Relaxed structures: Ga

In pure Ga, every Ga atom was replaced by Al, Si or Ge. Each began in the structure of Ga, and the atoms and the lattice relaxed within its symmetry.

Ga (P-1), relaxed in PBEsol (our DFT code) (doubtful):
{"group": "P-1", "cell": {"a": 2.787, "b": 4.163, "c": 5.317, "alpha": 68.52, "beta": 89.66, "gamma": 70.69}, "sites": [["Ga", "1a", 0, 0, 0], ["Ga", "2i", 0.1819, 0.64, 0.6641]]}

Ga (P-1), relaxed in SG4 (VASP):
{"group": "P-1", "cell": {"a": 2.79, "b": 4.183, "c": 5.263, "alpha": 68.22, "beta": 89.85, "gamma": 70.59}, "sites": [["Ga", "1a", 0, 0, 0], ["Ga", "2i", 0.1816, 0.6394, 0.6644]]}

Ga (P-1), relaxed in AM05 (VASP):
{"group": "P-1", "cell": {"a": 2.805, "b": 4.182, "c": 5.259, "alpha": 68.23, "beta": 89.88, "gamma": 70.56}, "sites": [["Ga", "1a", 0, 0, 0], ["Ga", "2i", 0.1825, 0.6386, 0.6642]]}

Ga (P-1), relaxed in r2SCAN (our DFT code):
{"group": "P-1", "cell": {"a": 2.799, "b": 4.151, "c": 5.365, "alpha": 68.76, "beta": 89.63, "gamma": 70.57}, "sites": [["Ga", "1a", 0, 0, 0], ["Ga", "2i", 0.1799, 0.6399, 0.6616]]}

Ga (P-1), relaxed in HSE06 (our DFT code):
{"group": "P-1", "cell": {"a": 2.764, "b": 4.278, "c": 5.347, "alpha": 110.03, "beta": 91.55, "gamma": 108.65}, "sites": [["Ga", "1a", 0, 0, 0], ["Ga", "2i", 0.1941, 0.3563, 0.6628]]}

Ga (P-1), relaxed in LDA (CP2K):
{"group": "P-1", "cell": {"a": 2.753, "b": 4.105, "c": 5.319, "alpha": 68.75, "beta": 89.51, "gamma": 70.76}, "sites": [["Ga", "1a", 0, 0, 0], ["Ga", "2i", 0.1795, 0.6411, 0.6633]]}

Al (started in R-3m), relaxed in SG4 (VASP):
{"group": "C2/m", "cell": {"a": 4.9, "b": 2.846, "c": 2.822, "beta": 124.84}, "sites": [["Al", "2a", 0, 0, 0]]}

Al (started in R-3m), relaxed in AM05 (VASP):
{"group": "C2/m", "cell": {"a": 4.896, "b": 2.841, "c": 2.82, "beta": 124.88}, "sites": [["Al", "2a", 0, 0, 0]]}

Si (Cmmm), unstable to distortion according to a learned potential, relaxed in PBEsol (our DFT code) (doubtful):
{"group": "Cmmm", "cell": {"a": 2.644, "b": 4.53, "c": 2.465}, "sites": [["Si", "2a", 0, 0, 0]]}

Si (started in Cmmm), unstable to distortion according to a learned potential, relaxed in SG4 (VASP):
{"group": "C2/m", "cell": {"a": 4.514, "b": 2.629, "c": 2.458, "beta": 90.1}, "sites": [["Si", "2a", 0, 0, 0]]}

Si (started in Cmmm), unstable to distortion according to a learned potential, relaxed in AM05 (VASP):
{"group": "C2/m", "cell": {"a": 4.514, "b": 2.628, "c": 2.459, "beta": 90.09}, "sites": [["Si", "2a", 0, 0, 0]]}

Si (started in Cmmm), unstable to distortion according to a learned potential, relaxed in r2SCAN (our DFT code):
{"group": "C2/m", "cell": {"a": 4.554, "b": 2.653, "c": 2.473, "beta": 90.1}, "sites": [["Si", "2a", 0, 0, 0]]}

Si (started in Cmmm), unstable to distortion according to a learned potential, relaxed in HSE06 (our DFT code):
{"group": "C2/m", "cell": {"a": 4.63, "b": 2.604, "c": 2.459, "beta": 90.04}, "sites": [["Si", "2a", 0, 0, 0]]}

Si (started in Cmmm), unstable to distortion according to a learned potential, relaxed in LDA (CP2K):
{"group": "C2/m", "cell": {"a": 4.518, "b": 2.631, "c": 2.444, "beta": 90.09}, "sites": [["Si", "2a", 0, 0, 0]]}

Ge (Cmmm), unstable to distortion according to a learned potential, relaxed in PBEsol (our DFT code) (doubtful):
{"group": "Cmmm", "cell": {"a": 2.856, "b": 4.878, "c": 2.639}, "sites": [["Ge", "2a", 0, 0, 0]]}

Ge (started in Cmmm), unstable to distortion according to a learned potential, relaxed in SG4 (VASP):
{"group": "C2/m", "cell": {"a": 4.863, "b": 2.833, "c": 2.628, "beta": 90.17}, "sites": [["Ge", "2a", 0, 0, 0]]}

Ge (started in Cmmm), unstable to distortion according to a learned potential, relaxed in AM05 (VASP):
{"group": "C2/m", "cell": {"a": 4.886, "b": 2.851, "c": 2.643, "beta": 90.1}, "sites": [["Ge", "2a", 0, 0, 0]]}

Ge (started in Cmmm), unstable to distortion according to a learned potential, relaxed in r2SCAN (our DFT code):
{"group": "C2/m", "cell": {"a": 4.912, "b": 2.871, "c": 2.647, "beta": 90.05}, "sites": [["Ge", "2a", 0, 0, 0]]}

Ge (started in Cmmm), unstable to distortion according to a learned potential, relaxed in LDA (CP2K):
{"group": "C2/m", "cell": {"a": 4.863, "b": 2.842, "c": 2.608, "beta": 90.03}, "sites": [["Ge", "2a", 0, 0, 0]]}
